Crystal record: Na2CaCl4 (Cmmm)

Na2CaCl4 was derived from Li2MgCl4 (Cmmm) by replacing Li by Na, then replacing Mg by Ca.

How was it computed?
We optimised the atoms and lattice with plane-wave r2SCAN in our DFT code, keeping the symmetry. We then ran the hybrid HSE06 (VASP) on the result. For comparison we relaxed it with PBEsol (our DFT code).

Computing times, on virtual CPUs of a shared AMD EPYC server
Method | k-points | One run
r2SCAN (our DFT code) | 4×4×7 | 33 s on 1 CPU
PBEsol (our DFT code) | 4×4×7 | 15 s on 1 CPU
LAK (VASP) | 4×4×7 | not given
HISS+SOC (our DFT code) | 2×2×4 | 78 s on 2 CPUs
HSE06 (VASP) | 2×2×4 | not given
HSE06+BSE (VASP) | 4×4×7 | not given
One run is the wall time to compute the 7-atom cell from scratch, at fixed geometry with those k-points, plus any analysis of its bands, orbitals and charges, which differs between methods. The time of a method with +BSE in its name includes its semilocal bands and screening, but not the run whose gap it borrows.

What does the calculation predict?
Property | r2SCAN | HSE06 | PBEsol
Band gap (eV) | 6.15 | 6.75 | 5.26
Formation energy (eV/atom) | −2.363 | n/a | −2.113
Volume per atom (Å³) | 26.02 | n/a | 25.90
Mean static permittivity | 5.0 | n/a | 5.4
Bulk modulus (GPa) | n/a | n/a | 16
Harmonic-mean electron mass (m_e) | 0.439 | n/a | 0.425

In r2SCAN the gap is direct; the valence edge is mainly Cl p; the conduction edge is mainly Na s and Cl s. Local-orbital LDA in the program SIESTA disagrees on the volume per atom, giving 23.28 Å³. Local-orbital optB88-vdW in the program CP2K has no result, as it failed a test of convergence. r2SCAN+D4 in our DFT code has no result, as its dispersion term jumps near this geometry. Excitons were added by the Bethe-Salpeter equation (HSE06+BSE, in VASP), on PBEsol bands moved rigidly to the gap of HSE06. In tests, such excitons' binding energies lay up to 35% above those of published calculations. The ions are held still. In a polar crystal their screening weakens the real binding, at times severalfold if it is well under 1 eV. The equation's k-mesh and limited bands can put its refractive index 5% off, or 10% near the absorption edge. HSE06's gap is often 1 to 3 eV too narrow in a wide-gap crystal, and about 1 eV in a thin film, which puts the excitons too low by as much, and an index up to 15% too high. In HSE06+BSE, the lowest direct exciton's binding energy is 1.03 eV, the lowest bright exciton's energy is 5.80 eV and the mean refractive index at 589 nm is 1.75. The binding energy counts from the smallest direct gap, and that exciton is dark or weak.

What is known of its stability?
At 0 K, r2SCAN finds no imaginary vibration at the zone centre, though BEEF-vdW in the program VASP finds it unstable, with imaginary vibration at the zone centre (down to 73i cm⁻¹).

Where are the atoms?
The crystal is orthorhombic (Cmmm). Its primitive cell in POSCAR format:
Na2CaCl4
1.0
3.9585 -5.7048 0
3.9585 5.7048 0
0 0 4.0331
Na Ca Cl
2 1 4
Direct
0 0.5 0
0.5 0 0
0.5 0.5 0.5
0.2674 0.2674 0
0.7326 0.7326 0
0.7381 0.2619 0.5
0.2619 0.7381 0.5

Na has 6 Cl at 2.83 to 2.86 Å; Ca has 6 Cl at 2.72 to 2.73 Å.